Relaxed structures: Y8Sb3Te4

In Y8Sb3Te4, one Te atom in 8 (site 3 of 3) was replaced by P, S or Se. All runs used one cell of 30 atoms, in which the atoms and the lattice relaxed.

Y8Sb3Te4 (C2/m), relaxed in r2SCAN:
{"group": "C2/m", "cell": {"a": 12.223, "b": 12.243, "c": 8.636, "beta": 134.78}, "sites": [["Sb", "2a", 0, 0, 0], ["Sb", "4f", 0.25, 0.25, 0.5], ["Te", "2b", 0, 0.5, 0], ["Te", "2d", 0, 0.5, 0.5], ["Te", "4e", 0.25, 0.25, 0], ["Y", "4g", 0, 0.246, 0], ["Y", "4h", 0, 0.2446, 0.5], ["Y", "4i", 0.2398, 0, 0.4947], ["Y", "4i", 0.2438, 0, 0.9936]]}

Y8Sb3Te4 (C2/m), relaxed in PBEsol:
{"group": "C2/m", "cell": {"a": 12.055, "b": 12.076, "c": 8.521, "beta": 134.81}, "sites": [["Sb", "2a", 0, 0, 0], ["Sb", "4f", 0.25, 0.25, 0.5], ["Te", "2b", 0, 0.5, 0], ["Te", "2d", 0, 0.5, 0.5], ["Te", "4e", 0.25, 0.25, 0], ["Y", "4g", 0, 0.2469, 0], ["Y", "4h", 0, 0.2454, 0.5], ["Y", "4i", 0.2411, 0, 0.4958], ["Y", "4i", 0.2452, 0, 0.9952]]}

Y8Sb3Te4 (C2/m), relaxed in HSE06:
{"group": "C2/m", "cell": {"a": 12.174, "b": 12.192, "c": 8.603, "beta": 134.79}, "sites": [["Sb", "2a", 0, 0, 0], ["Sb", "4f", 0.25, 0.25, 0.5], ["Te", "2b", 0, 0.5, 0], ["Te", "2d", 0, 0.5, 0.5], ["Te", "4e", 0.25, 0.25, 0], ["Y", "4g", 0, 0.2462, 0], ["Y", "4h", 0, 0.2449, 0.5], ["Y", "4i", 0.2401, 0, 0.4948], ["Y", "4i", 0.2448, 0, 0.9954]]}

Y8Sb3Te4 (C2/m), relaxed in HSEsol:
{"group": "C2/m", "cell": {"a": 12.064, "b": 12.082, "c": 8.528, "beta": 134.81}, "sites": [["Sb", "2a", 0, 0, 0], ["Sb", "4f", 0.25, 0.25, 0.5], ["Te", "2b", 0, 0.5, 0], ["Te", "2d", 0, 0.5, 0.5], ["Te", "4e", 0.25, 0.25, 0], ["Y", "4g", 0, 0.2465, 0], ["Y", "4h", 0, 0.2454, 0.5], ["Y", "4i", 0.2409, 0, 0.4953], ["Y", "4i", 0.2456, 0, 0.9965]]}

P substituting for Te (site 3 of 3) in Y8Sb3Te4 (C2/m), 1 in 8, relaxed in r2SCAN:
30
Lattice="0.0339 -6.0971 6.1084 0.0205 6.084 6.0954 -12.1833 0.0134 -0.0006" pbc="T T T"
Y -3.002 0.034 0.033
Sb 0.014 -3.042 3.049
Y -0.042 0.004 3.016
Y -3.034 2.973 3.02
Y -3.03 -2.973 3.081
Te -9.124 0.007 3.05
Y -6.022 -0.004 3.086
Sb -6.078 3.042 3.053
Sb 0.009 3.048 3.053
Y -9.121 -3.127 3.279
Y -9.127 -5.848 6.046
Sb -12.144 -6.076 6.106
Y -11.903 -3.064 6.105
P -9.107 -3.042 6.105
Y -6.311 -3.019 6.104
Te -3.015 -3.048 6.105
Sb -6.07 -0.008 6.103
Y -3.063 -0.033 6.069
Te 0.018 0.009 6.099
Te -9.114 3.049 6.098
Y -6.107 2.985 6.1
Te -3.022 3.042 6.099
Y -12.121 3.112 6.097
Te -6.062 6.075 6.098
Y -9.087 -0.236 6.163
Y -9.093 -2.957 8.931
Y -6.141 -0.009 9.122
Sb -6.053 3.036 9.144
Y -12.053 0.01 9.182
Te -3.005 -0.006 9.153

P substituting for Te (site 3 of 3) in Y8Sb3Te4 (C2/m), 1 in 8, relaxed in PBEsol:
30
Lattice="0.0296 -6.0121 6.0222 0.0201 6.0001 6.0103 -12.0129 0.0095 0.0033" pbc="T T T"
Y -2.967 0.026 0.03
Sb 0.012 -3.001 3.007
Y -2.99 -2.94 3.033
Te -8.997 0.004 3.011
Y -5.941 -0.004 3.037
Y -0.041 0.003 2.981
Y -2.992 2.939 2.984
Sb -5.993 3 3.011
Y -8.995 -3.078 3.22
Sb -11.978 -5.994 6.024
Y -8.998 -5.785 5.972
Y -11.755 -3.017 6.023
P -8.982 -3.002 6.022
Y -6.21 -2.987 6.021
Te -2.976 -3.007 6.02
Sb -5.987 -0.01 6.02
Y -3.014 -0.028 5.988
Te 0.018 0.009 6.014
Te -8.987 3.004 6.016
Y -6.016 2.952 6.016
Te -2.981 2.999 6.014
Y -11.958 3.056 6.016
Te -5.979 5.99 6.014
Y -8.967 -0.219 6.071
Y -8.97 -2.926 8.823
Sb 0.039 -3.007 9.031
Y -6.047 -0.009 9.003
Te -2.966 -0.007 9.025
Sb -5.971 2.993 9.019
Y -11.898 0.006 9.051

P substituting for Te (site 3 of 3) in Y8Sb3Te4 (C2/m), 1 in 8, relaxed in HSE06:
30
Lattice="0.0318 -6.0729 6.0864 0.0202 6.059 6.0726 -12.1341 0.0116 0.0015" pbc="T T T"
Sb 0.012 -3.031 3.038
Te -9.088 0.005 3.041
Y -0.038 0.003 3.006
Sb -6.053 3.03 3.043
Y -3.022 2.963 3.007
Sb 0.007 3.035 3.041
Y -3.019 -2.964 3.073
Y -6.003 -0.004 3.074
Y -9.085 -3.117 3.271
Y -9.091 -5.824 6.034
Sb -12.098 -6.053 6.086
Y -2.96 -6.037 6.107
Y -11.856 -3.051 6.085
P -9.072 -3.031 6.084
Y -6.287 -3.012 6.083
Te -3.005 -3.037 6.083
Y -9.053 -0.238 6.134
Sb -6.046 -0.01 6.082
Y -3.05 -0.037 6.06
Te 0.016 0.01 6.077
Te -9.078 3.035 6.077
Y -6.083 2.972 6.078
Te -3.01 3.029 6.076
Y -12.072 3.097 6.076
Te -6.037 6.048 6.076
Y -9.059 -2.946 8.897
Y -12.006 0.006 9.15
Y -6.118 -0.01 9.091
Te -2.995 -0.008 9.12
Sb -6.028 3.022 9.111

P substituting for Te (site 3 of 3) in Y8Sb3Te4 (C2/m), 1 in 8, relaxed in HSEsol:
30
Lattice="0.03 -6.0172 6.0303 0.0197 6.0043 6.0174 -12.0238 0.0104 0.0033" pbc="T T T"
Sb 0.011 -3.004 3.01
Y -2.992 -2.941 3.043
Te -9.005 0.005 3.014
Y -5.951 -0.003 3.044
Y -0.036 0.002 2.982
Y -2.995 2.94 2.982
Sb -5.998 3.003 3.016
Sb 0.007 3.008 3.013
Y -9.003 -3.085 3.233
Sb -11.99 -5.999 6.032
Y -2.938 -5.984 6.047
Y -9.008 -5.782 5.984
Y -11.761 -3.022 6.03
P -8.99 -3.004 6.03
Y -6.22 -2.986 6.029
Te -2.979 -3.009 6.028
Sb -5.991 -0.009 6.027
Y -3.019 -0.034 6.009
Te 0.016 0.01 6.022
Y -6.024 2.95 6.024
Te -8.996 3.007 6.023
Te -2.984 3.001 6.021
Y -11.967 3.064 6.022
Te -5.983 5.993 6.021
Y -8.973 -0.226 6.075
Y -8.978 -2.923 8.826
Y -6.055 -0.009 9.011
Te -2.969 -0.007 9.037
Sb -5.975 2.995 9.03
Y -11.906 0.006 9.065

S substituting for Te (site 3 of 3) in Y8Sb3Te4 (C2/m), 1 in 8, relaxed in r2SCAN:
30
Lattice="0.0405 -6.0819 6.0916 0.018 6.0833 6.0931 -12.1545 0.0226 -0.0049" pbc="T T T"
Y -2.991 0.029 0.037
Sb -12.133 -3.009 3.039
Te -9.101 0.017 3.043
Y -0.05 0.01 3.011
Sb -6.07 3.043 3.046
Y -3.027 2.98 3.024
Y -3.021 -2.968 3.066
Y -5.998 0.002 3.079
Y -9.097 -3.114 3.245
Y -9.096 -5.836 6.021
Sb -12.1 -6.046 6.084
Y -11.874 -3.043 6.087
S -9.081 -3.024 6.088
Y -6.288 -3.005 6.09
Te -3.004 -3.035 6.091
Sb -6.062 -0.002 6.093
Y -3.057 -0.017 6.053
Te 0.022 0.014 6.087
Y -6.088 2.99 6.092
Te -3.015 3.048 6.092
Y -12.096 3.127 6.086
Te -9.092 3.059 6.089
Te -6.052 6.081 6.096
Y -9.066 -0.211 6.156
Y -9.065 -2.933 8.931
Sb -12.1 -3.01 9.133
Y -6.161 0.004 9.109
Te -2.995 0.007 9.137
Sb -6.044 3.046 9.136
Y -11.983 0.032 9.161

S substituting for Te (site 3 of 3) in Y8Sb3Te4 (C2/m), 1 in 8, relaxed in PBEsol:
30
Lattice="0.0366 -5.999 6.008 0.0157 5.9989 6.0081 -11.9873 0.0208 0.0006" pbc="T T T"
Y -2.958 0.025 0.031
Sb 0.018 -2.991 3.002
Y -2.982 -2.934 3.023
Te -8.977 0.016 3.004
Y -5.919 0.002 3.032
Y -0.048 0.008 2.976
Y -2.986 2.945 2.985
Sb -5.986 3.001 3.006
Y -8.974 -3.059 3.203
Sb -11.938 -5.963 6.006
Y -8.968 -5.762 5.958
Y -11.715 -2.993 6.008
S -8.959 -2.984 6.008
Y -6.203 -2.975 6.009
Te -2.965 -2.994 6.008
Sb -5.98 -0.004 6.011
Y -3.01 -0.015 5.977
Te 0.019 0.015 6.004
Te -8.97 3.015 6.009
Y -6.002 2.957 6.009
Te -2.976 3.005 6.008
Y -11.937 3.074 6.008
Te -5.971 5.994 6.012
Y -8.95 -0.205 6.059
Y -8.944 -2.909 8.814
Sb -11.938 -2.971 9.013
Y -11.84 0.029 9.034
Y -6.063 0.002 8.991
Te -2.958 0.005 9.012
Sb -5.965 3.002 9.012

S substituting for Te (site 3 of 3) in Y8Sb3Te4 (C2/m), 1 in 8, relaxed in HSE06:
30
Lattice="0.0387 -6.0568 6.0686 0.0168 6.0589 6.0709 -12.107 0.0218 -0.0021" pbc="T T T"
Y -2.98 0.031 0.024
Sb 0.02 -3.02 3.032
Te -9.066 0.017 3.033
Y -0.047 0.009 3.001
Sb -6.045 3.032 3.037
Y -3.015 2.974 3.012
Y -3.011 -2.962 3.056
Y -5.979 0.003 3.068
Y -9.062 -3.096 3.241
Y -9.06 -5.807 6.011
Y -3.045 -0.019 6.045
Sb -12.055 -6.02 6.064
Y -11.822 -3.026 6.067
S -9.047 -3.011 6.068
Y -6.272 -2.997 6.069
Te -2.994 -3.022 6.069
Y -9.034 -0.216 6.124
Sb -6.039 -0.003 6.072
Te 0.019 0.017 6.065
Te -9.058 3.046 6.069
Y -6.068 2.979 6.071
Te -3.004 3.035 6.07
Y -12.048 3.114 6.067
Te -6.028 6.054 6.074
Y -9.032 -2.927 8.894
Sb -12.055 -2.998 9.103
Y -11.941 0.031 9.129
Y -6.136 0.005 9.077
Te -2.985 0.007 9.104
Sb -6.022 3.034 9.104

S substituting for Te (site 3 of 3) in Y8Sb3Te4 (C2/m), 1 in 8, relaxed in HSEsol:
30
Lattice="0.037 -6.002 6.0134 0.0156 6.0036 6.0151 -11.9974 0.0214 0.0003" pbc="T T T"
Sb 0.018 -2.993 3.004
Y -2.984 -2.94 3.028
Te -8.985 0.016 3.007
Y -5.929 0.003 3.038
Y -0.043 0.009 2.976
Sb -5.991 3.004 3.01
Y -2.988 2.951 2.987
Y -8.981 -3.062 3.211
Sb -11.948 -5.966 6.011
Y -2.92 -5.973 6.034
Y -8.977 -5.759 5.965
Y -11.721 -2.997 6.014
S -8.966 -2.985 6.014
Y -6.212 -2.972 6.015
Te -2.968 -2.995 6.014
Sb -5.985 -0.003 6.017
Y -3.015 -0.017 5.994
Te 0.018 0.017 6.01
Te -8.977 3.018 6.015
Y -6.011 2.955 6.016
Te -2.978 3.008 6.015
Y -11.943 3.081 6.014
Te -5.975 5.998 6.02
Y -8.956 -0.21 6.063
Y -8.952 -2.907 8.818
Sb -11.948 -2.972 9.022
Y -11.846 0.03 9.045
Y -6.071 0.005 8.998
Te -2.96 0.007 9.021
Sb -5.969 3.006 9.021

Se substituting for Te (site 3 of 3) in Y8Sb3Te4 (C2/m), 1 in 8, relaxed in r2SCAN:
30
Lattice="0.0365 -6.0927 6.1012 0.0229 6.099 6.1076 -12.172 0.0136 -0.0056" pbc="T T T"
Y -3 0.018 0.039
Sb -12.152 -3.026 3.044
Te -9.114 0.012 3.048
Y -0.067 0.008 3.018
Y -3.029 2.985 3.04
Y -3.027 -2.975 3.062
Y -5.99 0.002 3.084
Sb -6.076 3.05 3.052
Y -9.112 -3.123 3.16
Y -9.12 -5.954 6.036
Sb -12.127 -6.072 6.094
Y -12.006 -3.066 6.097
Se -9.096 -3.035 6.099
Y -6.186 -3.003 6.101
Te -3.01 -3.041 6.101
Sb -6.065 0.003 6.103
Y -3.056 -0.008 6.063
Te 0.026 0.013 6.101
Y -6.076 3 6.104
Y -12.129 3.122 6.099
Te -9.103 3.061 6.102
Te -3.017 3.054 6.105
Te -6.06 6.096 6.108
Y -9.072 -0.115 6.161
Y -9.08 -2.946 9.037
Sb -12.119 -3.025 9.149
Y -6.157 0.006 9.125
Y -12.012 0.024 9.18
Te -2.998 0.008 9.155
Sb -6.05 3.054 9.156

Se substituting for Te (site 3 of 3) in Y8Sb3Te4 (C2/m), 1 in 8, relaxed in PBEsol:
30
Lattice="0.0325 -6.01 6.0179 0.0195 6.0147 6.0227 -12.0057 0.013 0.0009" pbc="T T T"
Y -2.967 0.016 0.031
Sb 0.017 -2.999 3.007
Y -2.987 -2.943 3.021
Te -8.991 0.011 3.011
Y -5.918 0.002 3.037
Y -0.058 0.007 2.983
Sb -5.993 3.008 3.013
Y -2.99 2.951 3
Y -8.99 -3.068 3.121
Sb -11.966 -5.989 6.017
Y -8.992 -5.875 5.973
Y -11.846 -3.014 6.019
Se -8.975 -2.994 6.02
Y -6.104 -2.975 6.02
Te -2.972 -3.001 6.019
Sb -5.984 0.001 6.023
Y -3.01 -0.007 5.99
Te 0.022 0.014 6.018
Te -8.982 3.018 6.022
Y -5.994 2.967 6.023
Te -2.979 3.012 6.022
Y -11.969 3.069 6.022
Te -5.979 6.009 6.026
Y -8.958 -0.113 6.066
Y -8.96 -2.92 8.919
Sb -11.959 -2.984 9.031
Y -6.062 0.005 9.009
Te -2.962 0.007 9.031
Sb -5.971 3.011 9.032
Y -11.869 0.022 9.054

Se substituting for Te (site 3 of 3) in Y8Sb3Te4 (C2/m), 1 in 8, relaxed in HSE06:
30
Lattice="0.0343 -6.0679 6.0786 0.0211 6.0737 6.0845 -12.1237 0.0132 -0.0019" pbc="T T T"
Y -2.99 0.02 0.025
Sb 0.018 -3.028 3.037
Te -9.079 0.011 3.039
Y -0.062 0.007 3.008
Sb -6.052 3.038 3.043
Y -3.018 2.978 3.028
Y -3.016 -2.969 3.052
Y -5.972 0.002 3.073
Y -9.077 -3.107 3.155
Y -9.083 -5.924 6.027
Sb -12.081 -6.046 6.074
Y -11.957 -3.049 6.078
Se -9.062 -3.023 6.079
Y -6.167 -2.997 6.08
Te -3 -3.029 6.08
Y -9.04 -0.121 6.13
Sb -6.043 0.001 6.083
Y -3.045 -0.011 6.055
Te 0.023 0.016 6.078
Te -9.068 3.048 6.082
Y -6.055 2.987 6.083
Te -3.007 3.042 6.083
Y -12.081 3.109 6.08
Te -6.036 6.067 6.087
Y -9.047 -2.938 9.002
Sb -12.075 -3.013 9.119
Y -11.972 0.023 9.148
Y -6.131 0.006 9.094
Te -2.989 0.008 9.122
Sb -6.028 3.042 9.123

Se substituting for Te (site 3 of 3) in Y8Sb3Te4 (C2/m), 1 in 8, relaxed in HSEsol:
30
Lattice="0.0327 -6.0131 6.0235 0.0193 6.0181 6.0285 -12.0144 0.0134 0.0009" pbc="T T T"
Y -2.966 0.02 0.021
Sb 0.017 -3.001 3.009
Y -2.989 -2.947 3.025
Te -8.998 0.011 3.014
Y -5.925 0.002 3.043
Y -0.056 0.007 2.983
Sb -5.998 3.01 3.017
Y -2.992 2.956 3.002
Y -8.996 -3.072 3.128
Sb -11.974 -5.992 6.022
Y -9 -5.872 5.982
Y -11.852 -3.017 6.025
Se -8.981 -2.995 6.025
Y -6.111 -2.973 6.026
Te -2.974 -3.002 6.025
Sb -5.989 0.001 6.029
Y -3.015 -0.011 6.006
Te 0.021 0.016 6.023
Te -8.988 3.02 6.028
Y -6.001 2.964 6.029
Te -2.981 3.014 6.028
Y -11.976 3.077 6.027
Te -5.983 6.011 6.032
Y -8.963 -0.119 6.069
Y -8.967 -2.918 8.923
Sb -11.968 -2.986 9.039
Y -6.067 0.005 9.015
Te -2.965 0.007 9.039
Sb -5.976 3.013 9.04
Y -11.876 0.022 9.064
